Relaxed structures: BaIr2Ga5

In BaIr2Ga5, a fraction x of the Ir atoms was replaced by Rh. Every composition used one cell of 16 atoms with 4 of these sites, and the atoms and the lattice relaxed.

BaIr2Ga5 (C2/m), relaxed in r2SCAN:
{"group": "C2/m", "cell": {"a": 11.642, "b": 7.164, "c": 4.217, "beta": 111.19}, "sites": [["Ba", "2a", 0, 0, 0], ["Ga", "2b", 0, 0.5, 0], ["Ga", "8j", 0.1727, 0.3052, 0.6726], ["Ir", "4i", 0.216, 0.5, 0.2157]]}

BaIr2Ga5 (C2/m), relaxed in PBEsol:
{"group": "C2/m", "cell": {"a": 11.315, "b": 7.122, "c": 4.152, "beta": 111.42}, "sites": [["Ba", "2a", 0, 0, 0], ["Ga", "2b", 0, 0.5, 0], ["Ga", "8j", 0.1605, 0.3047, 0.6602], ["Ir", "4i", 0.2241, 0.5, 0.2235]]}

BaIr2Ga5 (C2/m), relaxed in HSE06:
{"group": "C2/m", "cell": {"a": 11.636, "b": 7.194, "c": 4.217, "beta": 111.23}, "sites": [["Ba", "2a", 0, 0, 0], ["Ga", "2b", 0, 0.5, 0], ["Ga", "8j", 0.1739, 0.3054, 0.6738], ["Ir", "4i", 0.2163, 0.5, 0.216]]}

Ba2Ir3RhGa10 (Cm), unstable to distortion according to a learned potential, relaxed in PBEsol:
{"group": "Cm", "cell": {"a": 11.273, "b": 7.114, "c": 8.287, "beta": 111.63}, "sites": [["Ba", "2a", 0.0005, 0, 0.0013], ["Ba", "2a", 0.4992, 0.5, 0.4984], ["Ga", "2a", 0.0006, 0.5, 0.4936], ["Ga", "2a", 0.4972, 0, 0.0049], ["Ga", "4b", 0.1586, 0.305, 0.8296], ["Ga", "4b", 0.1603, 0.3052, 0.3303], ["Ga", "4b", 0.3401, 0.1941, 0.169], ["Ga", "4b", 0.3429, 0.1945, 0.6722], ["Ir", "2a", 0.2241, 0.5, 0.1113], ["Ir", "2a", 0.2261, 0.5, 0.6147], ["Ir", "2a", 0.2752, 0, 0.3887], ["Rh", "2a", 0.2733, 0, 0.885]]}

Ba2Ir3RhGa10 (Cm), unstable to distortion according to a learned potential, relaxed in HSE06:
{"group": "Cm", "cell": {"a": 11.575, "b": 7.177, "c": 8.433, "beta": 111.37}, "sites": [["Ba", "2a", 0.0011, 0, 0.0018], ["Ba", "2a", 0.4985, 0.5, 0.498], ["Ga", "2a", 0.0008, 0.5, 0.491], ["Ga", "2a", 0.497, 0, 0.0092], ["Ga", "4b", 0.1719, 0.3048, 0.3354], ["Ga", "4b", 0.1735, 0.3067, 0.8371], ["Ga", "4b", 0.3272, 0.1927, 0.6639], ["Ga", "4b", 0.3294, 0.1951, 0.1642], ["Ir", "2a", 0.2161, 0.5, 0.1074], ["Ir", "2a", 0.2184, 0.5, 0.6097], ["Ir", "2a", 0.2832, 0, 0.3918], ["Rh", "2a", 0.281, 0, 0.8898]]}

BaIrRhGa5 (C2/m), relaxed in PBEsol:
{"group": "C2/m", "cell": {"a": 11.223, "b": 7.111, "c": 8.278, "beta": 111.67}, "sites": [["Ba", "4i", 0.0012, 0, 0.7527], ["Ga", "4i", 0.0034, 0.5, 0.24], ["Ga", "8j", 0.1559, 0.306, 0.5772], ["Ga", "8j", 0.1603, 0.3065, 0.081], ["Ir", "4i", 0.2245, 0.5, 0.86], ["Rh", "4i", 0.2284, 0.5, 0.3669]]}

BaIrRhGa5 (C2/m), relaxed in HSE06:
{"group": "C2/m", "cell": {"a": 11.516, "b": 7.16, "c": 8.435, "beta": 111.49}, "sites": [["Ba", "4i", 0.0019, 0, 0.7529], ["Ga", "4i", 0.0036, 0.5, 0.2349], ["Ga", "8j", 0.1699, 0.3051, 0.0848], ["Ga", "8j", 0.1717, 0.3081, 0.5854], ["Ir", "4i", 0.2167, 0.5, 0.8571], ["Rh", "4i", 0.2209, 0.5, 0.3614]]}

Ba2IrRh3Ga10 (Cm), relaxed in PBEsol:
{"group": "Cm", "cell": {"a": 11.18, "b": 7.11, "c": 8.261, "beta": 111.68}, "sites": [["Ba", "2a", 0.0007, 0, 0.5016], ["Ba", "2a", 0.4996, 0.5, 0.9986], ["Ga", "2a", 0.0028, 0.5, 0.9957], ["Ga", "2a", 0.4993, 0, 0.5057], ["Ga", "4b", 0.1559, 0.3071, 0.3282], ["Ga", "4b", 0.158, 0.3075, 0.8292], ["Ga", "4b", 0.3405, 0.1933, 0.669], ["Ga", "4b", 0.3438, 0.1937, 0.1727], ["Ir", "2a", 0.2739, 0, 0.888], ["Rh", "2a", 0.2265, 0.5, 0.6121], ["Rh", "2a", 0.2288, 0.5, 0.116], ["Rh", "2a", 0.2718, 0, 0.3842]]}

Ba2IrRh3Ga10 (Cm), relaxed in HSE06:
{"group": "Cm", "cell": {"a": 11.474, "b": 7.151, "c": 8.421, "beta": 111.56}, "sites": [["Ba", "2a", 0.0008, 0, 0.0015], ["Ba", "2a", 0.4988, 0.5, 0.4983], ["Ga", "2a", 0.001, 0.5, 0.4899], ["Ga", "2a", 0.4968, 0, 0.0078], ["Ga", "4b", 0.1697, 0.3058, 0.3356], ["Ga", "4b", 0.17, 0.3076, 0.8345], ["Ga", "4b", 0.331, 0.1921, 0.6652], ["Ga", "4b", 0.3312, 0.1935, 0.1659], ["Ir", "2a", 0.2181, 0.5, 0.1088], ["Rh", "2a", 0.2207, 0.5, 0.6111], ["Rh", "2a", 0.2786, 0, 0.8884], ["Rh", "2a", 0.2814, 0, 0.3916]]}

BaRh2Ga5 (C2/m), relaxed in r2SCAN:
{"group": "C2/m", "cell": {"a": 11.421, "b": 7.119, "c": 4.206, "beta": 111.59}, "sites": [["Ba", "2a", 0, 0, 0], ["Ga", "2b", 0, 0.5, 0], ["Ga", "8j", 0.1668, 0.3079, 0.6672], ["Rh", "4i", 0.2212, 0.5, 0.2216]]}

BaRh2Ga5 (C2/m), relaxed in PBEsol:
{"group": "C2/m", "cell": {"a": 11.133, "b": 7.113, "c": 4.124, "beta": 111.66}, "sites": [["Ba", "2a", 0, 0, 0], ["Ga", "2b", 0, 0.5, 0], ["Ga", "8j", 0.157, 0.3077, 0.6573], ["Rh", "4i", 0.2283, 0.5, 0.2285]]}

BaRh2Ga5 (C2/m), relaxed in HSE06:
{"group": "C2/m", "cell": {"a": 11.418, "b": 7.145, "c": 4.206, "beta": 111.61}, "sites": [["Ba", "2a", 0, 0, 0], ["Ga", "2b", 0, 0.5, 0], ["Ga", "8j", 0.168, 0.3076, 0.6677], ["Rh", "4i", 0.2209, 0.5, 0.2206]]}
